Relaxed structures from a DFT study of 2H-WS2 (P63/mmc) with Cl on 2.08% of the S sites (7.7×10²⁰ cm⁻³); bulk layered crystal, periodic array of neutral dopants, at the undoped r2SCAN+rVV10 lattice

They can include metastable forms, forms that only their symmetry keeps from distorting, and reference structures, such as a clean host or a free molecule. Many lattices were held, and may come from another functional.

A doped cell (1 Cl, 47 S and 24 W atoms, net moment 1 μB), relaxed in r2SCAN+rVV10 on the undoped crystal's lattice:
72
Lattice="0 -10.9829 0 -9.5115 -5.4914 0 0 0 -12.4942" pbc="T T T"
S -7.93 -15.56 -10.941
S -6.343 -12.815 -10.94
S -7.93 -10.069 -10.943
S -4.759 -10.071 -10.939
S -1.589 -10.069 -10.94
S -6.344 -7.323 -10.941
S -3.175 -7.325 -10.941
S -0.004 -7.325 -10.941
S -4.76 -4.578 -10.94
S -1.589 -4.578 -10.943
S -3.175 -1.832 -10.941
S -0.004 -1.832 -10.943
W -7.93 -11.9 -9.375
W -4.759 -11.9 -9.373
W -6.345 -9.154 -9.375
W -3.175 -9.155 -9.374
W -0.003 -9.154 -9.374
W -7.929 -6.408 -9.376
W -4.759 -6.409 -9.374
W -1.589 -6.409 -9.376
W -6.345 -3.662 -9.374
W -3.175 -3.662 -9.375
W -0.005 -3.662 -9.377
W -1.59 -0.917 -9.375
S -6.345 -12.815 -7.807
S -7.93 -10.07 -7.81
S -4.76 -10.069 -7.807
S -1.589 -10.069 -7.808
S -6.345 -7.324 -7.808
S -3.174 -7.324 -7.808
S -0.003 -7.323 -7.808
S -7.93 -4.578 -7.808
S -4.76 -4.578 -7.808
S -1.591 -4.58 -7.813
S -3.173 -1.833 -7.808
S -0.003 -1.83 -7.813
Cl -0.139 -3.576 -4.903
S -9.506 -14.626 -4.684
S -6.342 -14.636 -4.686
S -7.914 -11.871 -4.662
S -4.754 -11.895 -4.672
S -1.596 -11.871 -4.7
S -6.355 -9.17 -4.662
S -3.174 -9.149 -4.686
S -7.913 -6.398 -4.696
S -4.765 -6.414 -4.684
S -1.583 -6.415 -4.696
S -3.195 -3.658 -4.7
W -1.6 -4.573 -3.152
W -0.006 -1.812 -3.152
W -9.502 -12.795 -3.115
W -6.335 -12.821 -3.104
W -4.742 -10.062 -3.104
W -1.582 -10.059 -3.124
W -6.348 -7.332 -3.115
W -3.167 -7.318 -3.125
W -7.923 -4.574 -3.125
W -4.757 -4.577 -3.124
W -3.157 -1.834 -3.126
W -7.86 -10.102 -3.024
S -9.508 -14.638 -1.558
S -9.509 -9.149 -1.607
S -7.944 -6.41 -1.565
S -4.755 -6.406 -1.558
S -1.588 -6.383 -1.565
S -3.155 -3.672 -1.564
S -1.564 -0.916 -1.564
S -7.909 -11.931 -1.509
S -4.735 -11.906 -1.548
S -6.3 -9.144 -1.509
S -3.152 -9.143 -1.548
S -6.336 -3.675 -1.548

A doped cell (1 Cl, 47 S and 24 W atoms), relaxed in r2SCAN+rVV10 on the undoped crystal's lattice:
72
Lattice="0 -10.9829 0 -9.5115 -5.4914 0 0 0 -12.4942" pbc="T T T"
S -6.341 -12.814 -10.938
S -7.926 -10.068 -10.94
S -4.756 -10.068 -10.938
S -1.585 -10.067 -10.938
S -6.341 -7.322 -10.939
S -3.171 -7.322 -10.938
S 0 -7.322 -10.939
S -7.926 -4.576 -10.938
S -4.756 -4.576 -10.938
S -1.585 -4.576 -10.94
S -3.171 -1.83 -10.939
S 0 -1.83 -10.94
W -7.927 -11.898 -9.372
W -4.756 -11.898 -9.371
W -6.341 -9.152 -9.372
W -3.17 -9.152 -9.371
W 0 -9.152 -9.371
W -7.926 -6.407 -9.372
W -4.756 -6.407 -9.371
W -1.585 -6.407 -9.372
W -6.341 -3.661 -9.371
W -3.17 -3.66 -9.372
W 0 -3.661 -9.374
W -1.586 -0.916 -9.372
S -6.341 -12.813 -7.804
S -7.926 -10.068 -7.806
S -4.756 -10.067 -7.804
S -1.585 -10.068 -7.804
S -6.341 -7.322 -7.804
S -3.17 -7.322 -7.804
S 0 -7.321 -7.804
S -7.926 -4.577 -7.804
S -4.756 -4.576 -7.804
S -1.585 -4.576 -7.806
S -3.17 -1.831 -7.804
S 0 -1.831 -7.806
Cl 0 -3.661 -4.791
S -7.918 -11.904 -4.695
S -4.744 -11.905 -4.684
S -1.586 -11.888 -4.695
S -6.331 -9.157 -4.695
S -3.17 -9.152 -4.688
S 0 -9.138 -4.684
S -7.925 -6.396 -4.695
S -4.768 -6.414 -4.684
S -1.594 -6.413 -4.695
S -6.341 -3.661 -4.688
S -3.18 -3.665 -4.695
W -6.34 -12.812 -3.122
W -7.892 -10.088 -3.118
W -4.756 -10.069 -3.122
W -1.584 -10.068 -3.122
W -6.36 -7.333 -3.12
W -3.171 -7.321 -3.122
W 0 -7.3 -3.12
W -7.927 -4.576 -3.122
W -4.755 -4.577 -3.122
W -1.62 -4.596 -3.118
W -3.152 -1.841 -3.12
W 0 -1.791 -3.118
S -4.746 -11.904 -1.556
S -3.17 -9.152 -1.552
S 0 -9.141 -1.556
S -4.766 -6.413 -1.556
S -6.341 -3.661 -1.552
S 0 -3.661 -1.6
S -7.916 -11.892 -1.546
S -6.341 -9.164 -1.546
S -7.937 -6.401 -1.546
S -1.595 -6.401 -1.546
S -3.17 -3.673 -1.546
S -1.575 -0.909 -1.546
